Relaxed structures: Ba3Zr2SnO9

In Ba3Zr2SnO9, a fraction x of the Ba atoms was replaced by Sr. Every composition used one cell of 15 atoms with 3 of these sites, and the atoms and the lattice relaxed.

Ba3Zr2SnO9 (Cmmm), relaxed in r2SCAN (our DFT code):
{"group": "Cmmm", "cell": {"a": 5.902, "b": 17.704, "c": 4.194}, "sites": [["Ba", "2c", 0, 0.5, 0.5], ["Ba", "4j", 0, 0.1651, 0.5], ["O", "2d", 0, 0, 0.5], ["O", "4e", 0.25, 0.25, 0], ["O", "4j", 0, 0.334, 0.5], ["O", "8p", 0.2473, 0.0824, 0], ["Sn", "2a", 0, 0, 0], ["Zr", "4i", 0, 0.3339, 0]]}

Ba3Zr2SnO9 (Cmmm), relaxed in PBEsol (SIESTA):
{"group": "Cmmm", "cell": {"a": 5.891, "b": 17.667, "c": 4.185}, "sites": [["Ba", "2c", 0, 0.5, 0.5], ["Ba", "4j", 0, 0.1651, 0.5], ["O", "2d", 0, 0, 0.5], ["O", "4e", 0.25, 0.25, 0], ["O", "4j", 0, 0.3331, 0.5], ["O", "8p", 0.2495, 0.0833, 0], ["Sn", "2a", 0, 0, 0], ["Zr", "4i", 0, 0.3332, 0]]}

Ba2SrZr2SnO9 (Cmmm), relaxed in PBEsol (SIESTA):
{"group": "Cmmm", "cell": {"a": 5.87, "b": 17.561, "c": 4.164}, "sites": [["Ba", "4j", 0, 0.1646, 0.5], ["O", "2d", 0, 0, 0.5], ["O", "4e", 0.25, 0.25, 0], ["O", "4j", 0, 0.3364, 0.5], ["O", "8p", 0.2476, 0.4182, 0], ["Sn", "2a", 0, 0, 0], ["Sr", "2c", 0, 0.5, 0.5], ["Zr", "4i", 0, 0.3344, 0]]}

BaSr2Zr2SnO9 (Cmmm), unstable to distortion according to a learned potential, relaxed in PBE (our DFT code):
{"group": "Cmmm", "cell": {"a": 5.887, "b": 17.665, "c": 4.183}, "sites": [["Ba", "2c", 0, 0.5, 0.5], ["O", "2d", 0, 0, 0.5], ["O", "4e", 0.25, 0.25, 0], ["O", "4j", 0, 0.331, 0.5], ["O", "8p", 0.2448, 0.0842, 0], ["Sn", "2a", 0, 0, 0], ["Sr", "4j", 0, 0.1651, 0.5], ["Zr", "4i", 0, 0.3326, 0]]}

BaSr2Zr2SnO9 (Cmmm), unstable to distortion according to a learned potential, relaxed in PBEsol (SIESTA):
{"group": "Cmmm", "cell": {"a": 5.833, "b": 17.509, "c": 4.144}, "sites": [["Ba", "2c", 0, 0.5, 0.5], ["O", "2d", 0, 0, 0.5], ["O", "4e", 0.25, 0.25, 0], ["O", "4j", 0, 0.3301, 0.5], ["O", "8p", 0.2457, 0.0848, 0], ["Sn", "2a", 0, 0, 0], ["Sr", "4j", 0, 0.1653, 0.5], ["Zr", "4i", 0, 0.3322, 0]]}

Sr3Zr2SnO9 (Cmmm), unstable to distortion according to a learned potential, relaxed in PBE (our DFT code):
{"group": "Cmmm", "cell": {"a": 5.86, "b": 17.579, "c": 4.163}, "sites": [["O", "2d", 0, 0, 0.5], ["O", "4e", 0.25, 0.25, 0], ["O", "4j", 0, 0.3357, 0.5], ["O", "8p", 0.2469, 0.0828, 0], ["Sn", "2a", 0, 0, 0], ["Sr", "2c", 0, 0.5, 0.5], ["Sr", "4j", 0, 0.1629, 0.5], ["Zr", "4i", 0, 0.3336, 0]]}

Sr3Zr2SnO9 (Cmmm), unstable to distortion according to a learned potential, relaxed in PBEsol (SIESTA):
{"group": "Cmmm", "cell": {"a": 5.807, "b": 17.429, "c": 4.125}, "sites": [["O", "2d", 0, 0, 0.5], ["O", "4e", 0.25, 0.25, 0], ["O", "4j", 0, 0.3348, 0.5], ["O", "8p", 0.2482, 0.0833, 0], ["Sn", "2a", 0, 0, 0], ["Sr", "2c", 0, 0.5, 0.5], ["Sr", "4j", 0, 0.1632, 0.5], ["Zr", "4i", 0, 0.3332, 0]]}
